Relaxed structures: Ti3WCN

In Ti3WCN, a fraction x of the W atoms was replaced by Mo. Every composition used one cell of 12 atoms with 2 of these sites, and the atoms and the lattice relaxed.

Ti3WCN (C2), relaxed in PBE:
{"group": "C2", "cell": {"a": 5.958, "b": 8.707, "c": 4.144, "beta": 134.02}, "sites": [["C", "2a", 0, 0.0018, 0], ["N", "2b", 0, 0.7473, 0.5], ["Ti", "2a", 0, 0.241, 0], ["Ti", "2a", 0, 0.7621, 0], ["Ti", "2b", 0, 0.5159, 0.5], ["W", "2b", 0, 0.9819, 0.5]]}

Ti3MoCN (C2), relaxed in PBE:
{"group": "C2", "cell": {"a": 5.948, "b": 8.739, "c": 4.149, "beta": 134.19}, "sites": [["C", "2a", 0, 0.0025, 0], ["Mo", "2b", 0, 0.9811, 0.5], ["N", "2b", 0, 0.7459, 0.5], ["Ti", "2a", 0, 0.2407, 0], ["Ti", "2a", 0, 0.7637, 0], ["Ti", "2b", 0, 0.5161, 0.5]]}
